Orthorhombic Ca2SnSb from first principles

This crystal was modelled from Ca2GaSb (Amm2; itself made from BaSn by substitution) by replacing Ga by Sn.

PBEsol: plane-wave DFT (VASP), gave the structure
PET-OMAD-S: machine-learned potential, relaxed for itself
LAK: meta-GGA DFT (VASP), relaxed for itself

Computing times, on virtual CPUs of a shared server
Method | k-points | One run
PBEsol (VASP) | 8×8×8 | 4.9 min on 1 CPU
LAK (VASP) | 8×8×8 | 4.5 min on 12 CPUs
PET-OMAD-S | n/a | under 1 s on 1 CPU
One run is the wall time to compute the 4-atom cell from scratch, at fixed geometry with those k-points, plus any analysis of its bands, orbitals and charges, which differs between methods.

The density of states is a broadened average over interpolated bands, and can be 20% or more from the value at the Fermi level itself. The Fermi velocity is from interpolated bands, which at times puts it 10 to 20% too low.

Property | Method and value
Formation energy (eV/atom) | PBEsol gives −0.750, PET-OMAD-S gives −0.759, LAK gives −0.642
Volume per atom (Å³) | PBEsol gives 28.91, PET-OMAD-S gives 28.75, LAK gives 30.92
Bulk modulus (GPa) | PET-OMAD-S gives 40
Density of states at E_F (states/eV per atom) | PBEsol gives 0.56, LAK gives 0.53
Mean Fermi velocity (10⁵ m/s) | PBEsol gives 4.8, LAK gives 5.0

It has no band gap in PBEsol, and the states at the Fermi level are mainly Ca d and Sn p.

At 0 K, PET-OMAD-S finds no imaginary vibration in a supercell of 64 atoms.

{"space_group": "Amm2 (No. 38)", "abc_angstrom": [4.222, 4.703, 11.648], "angles": [90, 90, 90], "sites": [["Ca", "2a", 0, 0, 0.8661], ["Ca", "2b", 0.5, 0, 0.1348], ["Sn", "2b", 0.5, 0, 0.4075], ["Sb", "2a", 0, 0, 0.5916]]}